Relaxed structures: InAlPSb

In InAlPSb, every Sb atom was replaced by As or Bi. Each began in the structure of InAlPSb, and the atoms and the lattice relaxed within its symmetry.

InAlPAs (Pm), relaxed in LDA (VASP):
{"group": "Pm", "cell": {"a": 7.022, "b": 4.058, "c": 7.024, "beta": 109.44}, "sites": [["Al", "1a", 0.0048, 0, 0.997], ["Al", "1b", 0.4961, 0.5, 0.0058], ["As", "1b", 0.3803, 0.5, 0.6411], ["As", "1b", 0.8698, 0.5, 0.1095], ["In", "1a", 0.5035, 0, 0.494], ["In", "1b", 0.9951, 0.5, 0.5016], ["P", "1a", 0.37, 0, 0.11], ["P", "1a", 0.8805, 0, 0.6411]]}

InAlPAs (Pm), held on the lattice of InAlPSb, relaxed in LDA (VASP):
{"group": "Pm", "cell": {"a": 7.305, "b": 4.213, "c": 7.306, "beta": 109.62}, "sites": [["Al", "1a", 0.9949, 0, 0.0039], ["Al", "1b", 0.0036, 0.5, 0.4956], ["As", "1b", 0.1111, 0.5, 0.8704], ["As", "1b", 0.6396, 0.5, 0.3797], ["In", "1a", 0.4964, 0, 0.5039], ["In", "1b", 0.5034, 0.5, 0.996], ["P", "1a", 0.1111, 0, 0.3703], ["P", "1a", 0.6399, 0, 0.8802]]}
